Relaxed structures: Sr3CoC3N3

Films of Sr3CoC3N3 with (0001) faces were cut to different thicknesses. Each has the bulk's composition, and bare surfaces. The in-plane lattice was held at the bulk's, and all atoms relaxed.

The (0001) surface of Sr3CoC3N3 (P63/m), 5.3 Å film, relaxed in HSE06:
20
Lattice="8.6614 0 0 -4.3307 7.501 0 0 0 15.6665" pbc="T T F"
N 2.549 0.12 6.454
C 3.303 1.091 6.45
N 7.283 2.147 6.454
C 6.066 2.315 6.45
C 3.624 4.095 6.45
N 3.16 5.234 6.454
Sr 1.132 2.753 6.586
Sr -2.513 5.145 6.586
Sr 1.381 7.105 6.586
Co 4.331 2.5 6.666
Co 0 5.001 9
Sr 2.95 0.396 9.08
Sr 6.843 2.356 9.08
Sr 3.199 4.748 9.08
N 1.17 2.267 9.213
C 0.707 3.406 9.216
C -1.735 5.186 9.216
N -2.952 5.354 9.213
C 1.028 6.41 9.216
N 1.782 7.381 9.213

The (0001) surface of Sr3CoC3N3 (P63/m), 5.3 Å film, relaxed in PBEsol:
20
Lattice="8.626 0 0 -4.313 7.4703 0 0 0 15.6665" pbc="T T F"
N 2.577 0.055 6.477
C 3.299 1.069 6.458
N 7.29 2.204 6.477
C 6.051 2.322 6.458
C 3.589 4.079 6.458
N 3.073 5.211 6.477
Sr 1.15 2.746 6.613
Sr -2.51 5.102 6.613
Sr 1.36 7.093 6.613
Co 4.313 2.49 6.663
Co 0 4.98 9.003
Sr 2.953 0.377 9.053
Sr 6.823 2.368 9.053
Sr 3.163 4.725 9.053
N 1.24 2.259 9.19
C 0.724 3.391 9.209
C -1.738 5.148 9.209
N -2.977 5.266 9.19
C 1.014 6.401 9.209
N 1.736 7.415 9.19

The (0001) surface of Sr3CoC3N3 (P63/m), 5.3 Å film, relaxed in r2SCAN:
20
Lattice="8.6792 0 0 -4.3396 7.5164 0 0 0 15.6665" pbc="T T F"
N 2.559 0.11 6.467
C 3.319 1.088 6.461
N 7.304 2.161 6.467
C 6.077 2.33 6.461
C 3.623 4.098 6.461
N 3.155 5.245 6.467
Sr 1.136 2.737 6.588
Sr -2.537 5.165 6.588
Sr 1.402 7.132 6.588
Co 4.34 2.505 6.67
Co 0 5.011 8.997
Sr 2.938 0.385 9.078
Sr 6.877 2.352 9.078
Sr 3.204 4.78 9.078
N 1.184 2.272 9.2
C 0.717 3.418 9.206
C -1.738 5.186 9.206
N -2.964 5.355 9.2
C 1.021 6.428 9.206
N 1.78 7.406 9.2

The (0001) surface of Sr3CoC3N3 (P63/m), 5.3 Å film, relaxed in r2SCAN+rVV10:
20
Lattice="8.6476 0 0 -4.3238 7.489 0 0 0 15.6665" pbc="T T F"
N 2.54 0.108 6.468
C 3.304 1.083 6.467
N 7.284 2.146 6.468
C 6.058 2.319 6.467
C 3.61 4.087 6.467
N 3.147 5.235 6.468
Sr 1.13 2.729 6.585
Sr -2.526 5.146 6.585
Sr 1.396 7.104 6.585
Co 4.324 2.496 6.682
Co 0 4.993 8.984
Sr 2.928 0.385 9.081
Sr 6.85 2.343 9.081
Sr 3.193 4.76 9.081
N 1.177 2.254 9.198
C 0.714 3.402 9.2
C -1.734 5.17 9.2
N -2.96 5.343 9.198
C 1.02 6.406 9.2
N 1.783 7.381 9.198

The (0001) surface of Sr3CoC3N3 (P63/m), 8.0 Å film, relaxed in HSE06:
30
Lattice="8.6614 0 0 -4.3307 7.501 0 0 0 18.333" pbc="T T F"
N 2.589 0.086 6.432
C 3.355 1.053 6.409
N 7.292 2.199 6.432
C 6.072 2.379 6.409
C 3.565 4.069 6.409
N 3.111 5.215 6.432
Co 4.331 2.5 6.568
Sr 1.141 2.601 6.568
Sr -2.648 5.212 6.568
Sr 1.507 7.188 6.568
Sr 3.066 0.532 9.167
N 1.071 2.23 9.167
Sr 6.667 2.389 9.167
C 0.632 3.383 9.167
Sr 3.259 4.58 9.167
Co 0 5.001 9.167
C -1.718 5.262 9.167
N -2.934 5.458 9.167
C 1.085 6.357 9.167
N 1.864 7.313 9.167
Co 4.331 2.5 11.765
Sr 1.141 2.601 11.765
Sr -2.648 5.212 11.765
Sr 1.507 7.188 11.765
N 2.589 0.086 11.901
C 3.355 1.053 11.924
N 7.292 2.199 11.901
C 6.072 2.379 11.924
C 3.565 4.069 11.924
N 3.111 5.215 11.901

The (0001) surface of Sr3CoC3N3 (P63/m), 8.0 Å film, relaxed in PBEsol:
30
Lattice="8.626 0 0 -4.313 7.4703 0 0 0 18.333" pbc="T T F"
C 3.345 1.037 6.444
C 6.056 2.378 6.444
C 3.539 4.055 6.444
N 2.546 0.081 6.475
N 7.283 2.164 6.475
N 3.111 5.225 6.475
Co 4.313 2.49 6.601
Sr 1.138 2.551 6.606
Sr -2.673 5.21 6.606
Sr 1.535 7.18 6.606
Sr 3.067 0.506 9.167
N 1.116 2.207 9.167
Sr 6.655 2.403 9.167
C 0.641 3.361 9.167
Sr 3.218 4.561 9.167
Co 0 4.98 9.167
C -1.723 5.235 9.167
N -2.96 5.401 9.167
C 1.082 6.345 9.167
N 1.844 7.333 9.167
Co 4.313 2.49 11.733
Sr 1.138 2.551 11.727
Sr -2.673 5.21 11.727
Sr 1.535 7.18 11.727
N 2.546 0.081 11.858
C 3.345 1.037 11.889
N 7.283 2.164 11.858
C 6.056 2.378 11.889
C 3.539 4.055 11.889
N 3.111 5.225 11.858

The (0001) surface of Sr3CoC3N3 (P63/m), 8.0 Å film, relaxed in r2SCAN:
30
Lattice="8.6792 0 0 -4.3396 7.5164 0 0 0 18.333" pbc="T T F"
C 3.365 1.055 6.42
C 6.083 2.387 6.42
C 3.571 4.075 6.42
N 2.584 0.09 6.451
N 7.309 2.193 6.451
N 3.126 5.233 6.451
Co 4.34 2.505 6.572
Sr 1.137 2.59 6.57
Sr -2.665 5.237 6.57
Sr 1.528 7.206 6.57
Sr 3.066 0.522 9.167
N 1.092 2.236 9.167
Sr 6.695 2.394 9.167
C 0.642 3.392 9.167
Sr 3.258 4.601 9.167
Co 0 5.011 9.167
C -1.723 5.264 9.167
N -2.949 5.453 9.167
C 1.081 6.376 9.167
N 1.858 7.344 9.167
Co 4.34 2.505 11.761
Sr 1.137 2.59 11.763
Sr -2.665 5.237 11.763
Sr 1.528 7.206 11.763
N 2.584 0.09 11.882
C 3.365 1.055 11.913
N 7.309 2.193 11.882
C 6.083 2.387 11.913
C 3.571 4.075 11.913
N 3.126 5.233 11.882

The (0001) surface of Sr3CoC3N3 (P63/m), 8.0 Å film, relaxed in r2SCAN+rVV10:
30
Lattice="8.6476 0 0 -4.3238 7.489 0 0 0 18.333" pbc="T T F"
C 3.352 1.048 6.429
C 6.064 2.379 6.429
C 3.556 4.062 6.429
N 2.572 0.084 6.457
N 7.289 2.186 6.457
N 3.11 5.22 6.457
Co 4.324 2.496 6.585
Sr 1.134 2.586 6.574
Sr -2.651 5.214 6.574
Sr 1.517 7.178 6.574
Sr 3.05 0.518 9.167
N 1.08 2.215 9.167
Sr 6.674 2.383 9.167
C 0.639 3.375 9.167
Sr 3.247 4.589 9.167
Co 0 4.993 9.167
C -1.721 5.248 9.167
N -2.945 5.446 9.167
C 1.082 6.355 9.167
N 1.865 7.317 9.167
Co 4.324 2.496 11.748
Sr 1.134 2.586 11.759
Sr -2.651 5.214 11.759
Sr 1.517 7.178 11.759
N 2.572 0.084 11.876
C 3.352 1.048 11.904
N 7.289 2.186 11.876
C 6.064 2.379 11.904
C 3.556 4.062 11.904
N 3.11 5.22 11.876

The (0001) surface of Sr3CoC3N3 (P63/m), 10.7 Å film, relaxed in HSE06:
40
Lattice="8.6614 0 0 -4.3307 7.501 0 0 0 20.9995" pbc="T T F"
N 2.611 0.069 6.412
C 3.345 1.059 6.396
N 7.296 2.227 6.412
C 6.071 2.367 6.396
C 3.576 4.075 6.396
N 3.085 5.205 6.412
Co 4.331 2.5 6.569
Sr 1.148 2.67 6.55
Sr -2.592 5.172 6.55
Sr 1.444 7.16 6.55
Sr 2.99 0.516 9.13
N 1.069 2.234 9.141
Sr 6.719 2.331 9.13
C 0.65 3.39 9.149
Sr 3.283 4.653 9.13
Co 0 5.001 9.132
C -1.72 5.244 9.149
N -2.93 5.458 9.141
C 1.07 6.369 9.149
N 1.861 7.309 9.141
N 2.469 0.192 11.858
C 3.26 1.132 11.851
N 7.261 2.043 11.858
C 6.051 2.257 11.851
Co 4.331 2.5 11.868
Sr 1.048 2.848 11.87
C 3.681 4.111 11.851
Sr -2.388 5.17 11.87
N 3.262 5.267 11.858
Sr 1.341 6.985 11.87
Sr 2.886 0.341 14.449
Sr 6.923 2.329 14.449
Sr 3.183 4.831 14.449
Co 0 5.001 14.431
N 1.246 2.296 14.587
C 0.755 3.426 14.603
C -1.741 5.134 14.603
N -2.965 5.274 14.587
C 0.986 6.441 14.603
N 1.719 7.432 14.587

The (0001) surface of Sr3CoC3N3 (P63/m), 10.7 Å film, relaxed in PBEsol:
40
Lattice="8.626 0 0 -4.313 7.4703 0 0 0 20.9995" pbc="T T F"
C 3.333 1.045 6.45
C 6.054 2.364 6.45
C 3.552 4.061 6.45
N 2.651 0.004 6.466
N 7.297 2.294 6.466
N 2.991 5.173 6.466
Co 4.313 2.49 6.629
Sr 1.16 2.707 6.601
Sr -2.549 5.113 6.601
Sr 1.389 7.121 6.601
Sr 2.972 0.492 9.144
Sr 6.714 2.328 9.144
Sr 3.253 4.65 9.144
N 1.096 2.208 9.155
C 0.659 3.371 9.176
Co 0 4.98 9.159
C -1.723 5.214 9.176
N -2.949 5.417 9.155
C 1.064 6.355 9.176
N 1.852 7.316 9.155
N 2.461 0.155 11.844
C 3.249 1.115 11.824
N 7.262 2.054 11.844
C 6.036 2.256 11.824
Co 4.313 2.49 11.84
C 3.654 4.099 11.824
N 3.217 5.262 11.844
Sr 1.06 2.82 11.855
Sr -2.401 5.142 11.855
Sr 1.341 6.978 11.855
Sr 2.924 0.349 14.399
Sr 6.862 2.358 14.399
Sr 3.153 4.764 14.399
Co 0 4.98 14.37
N 1.322 2.297 14.534
C 0.761 3.409 14.55
C -1.741 5.107 14.55
N -2.984 5.177 14.534
C 0.98 6.425 14.55
N 1.662 7.467 14.534

The (0001) surface of Sr3CoC3N3 (P63/m), 10.7 Å film, relaxed in r2SCAN:
40
Lattice="8.6792 0 0 -4.3396 7.5164 0 0 0 20.9995" pbc="T T F"
N 2.597 0.08 6.435
C 3.354 1.063 6.417
N 7.311 2.209 6.435
C 6.082 2.374 6.417
C 3.583 4.08 6.417
N 3.111 5.227 6.435
Co 4.34 2.505 6.585
Sr 1.143 2.648 6.553
Sr -2.617 5.203 6.553
Sr 1.475 7.182 6.553
Sr 2.988 0.506 9.137
N 1.088 2.241 9.147
Sr 6.747 2.335 9.137
C 0.659 3.402 9.147
Sr 3.283 4.676 9.137
Co 0 5.011 9.121
C -1.723 5.245 9.147
N -2.943 5.454 9.147
C 1.064 6.387 9.147
N 1.855 7.338 9.147
N 2.485 0.178 11.852
C 3.276 1.13 11.853
N 7.283 2.063 11.852
C 6.063 2.272 11.853
Co 4.34 2.505 11.878
Sr 1.056 2.841 11.863
C 3.68 4.115 11.853
Sr -2.407 5.181 11.863
N 3.251 5.276 11.852
Sr 1.351 7.011 11.863
Sr 2.865 0.335 14.446
Sr 6.957 2.314 14.446
Sr 3.197 4.868 14.446
Co 0 5.011 14.414
N 1.229 2.289 14.564
C 0.757 3.436 14.583
C -1.742 5.143 14.583
N -2.972 5.308 14.564
C 0.985 6.454 14.583
N 1.743 7.436 14.564

The (0001) surface of Sr3CoC3N3 (P63/m), 10.7 Å film, relaxed in r2SCAN+rVV10:
40
Lattice="8.6476 0 0 -4.3238 7.489 0 0 0 20.9995" pbc="T T F"
N 2.577 0.079 6.446
C 3.339 1.057 6.432
N 7.291 2.192 6.446
C 6.062 2.363 6.432
C 3.57 4.068 6.432
N 3.103 5.218 6.446
Co 4.324 2.496 6.605
Sr 1.138 2.64 6.563
Sr -2.607 5.183 6.563
Sr 1.469 7.155 6.563
Sr 2.977 0.502 9.145
Sr 6.724 2.327 9.145
Sr 3.27 4.66 9.145
Co 0 4.993 9.123
N 1.079 2.221 9.156
C 0.657 3.384 9.151
C -1.721 5.228 9.151
N -2.94 5.444 9.156
C 1.064 6.366 9.151
N 1.861 7.313 9.156
N 2.463 0.176 11.843
C 3.259 1.123 11.849
N 7.264 2.045 11.843
C 6.045 2.261 11.849
C 3.667 4.105 11.849
N 3.245 5.268 11.843
Co 4.324 2.496 11.877
Sr 1.054 2.829 11.855
Sr -2.4 5.162 11.855
Sr 1.347 6.987 11.855
Sr 2.855 0.334 14.437
Sr 6.931 2.306 14.437
Sr 3.185 4.849 14.437
Co 0 4.993 14.395
N 1.22 2.271 14.553
C 0.754 3.421 14.567
C -1.739 5.126 14.567
N -2.967 5.297 14.553
C 0.984 6.432 14.567
N 1.747 7.41 14.553
